Crystal record: TaMo3SSe7 (P3m1)

This crystal was built from WMo3SSe7 (P3m1; itself made from MoSe2 by substitution) by replacing W by Ta.

How was it computed?
Structure relaxed by PBE+D3(BJ) in the program VASP.

Computing times, on virtual CPUs of a shared server
Method | k-points | One run
PBE+D3(BJ) (VASP) | 12×12×2 | 2.5 min on 8 CPUs
r2SCAN+rVV10 (VASP) | 12×12×2 | 21 min on 12 CPUs
One run is the wall time to compute the 12-atom cell from scratch, at fixed geometry with those k-points, plus any analysis of its bands, orbitals and charges, which differs between methods.

The density of states is a broadened average over interpolated bands, and can be 20% or more from the value at the Fermi level itself. The formation energy's elemental references include the S8 molecule.

Where are the atoms?
The crystal is trigonal (P3m1). Its primitive cell in fractional coordinates:
a, b, c = 3.3, 3.3, 25.202 Å; α, β, γ = 90°, 90°, 120°
S 0 0 0.189
Se 0.6667 0.3333 0.4377
Se 0.6667 0.3333 0.3055
Se 0 0 0.0627
Se 0.6667 0.3333 0.9432
Se 0 0 0.6928
Se 0.6667 0.3333 0.8109
Se 0 0 0.5558
Mo 0 0 0.3716
Mo 0.6667 0.3333 0.1295
Mo 0 0 0.8771
Ta 0.6667 0.3333 0.6242

What does the calculation predict?
Property | PBE+D3(BJ)
Formation energy (eV/atom) | −0.734
Volume per atom (Å³) | 19.81
Density of states within 0.4 eV of E_F (states/eV per atom) | 0.20

It has no band gap in PBE+D3(BJ), and the states at the Fermi level are mainly Ta d and Se p.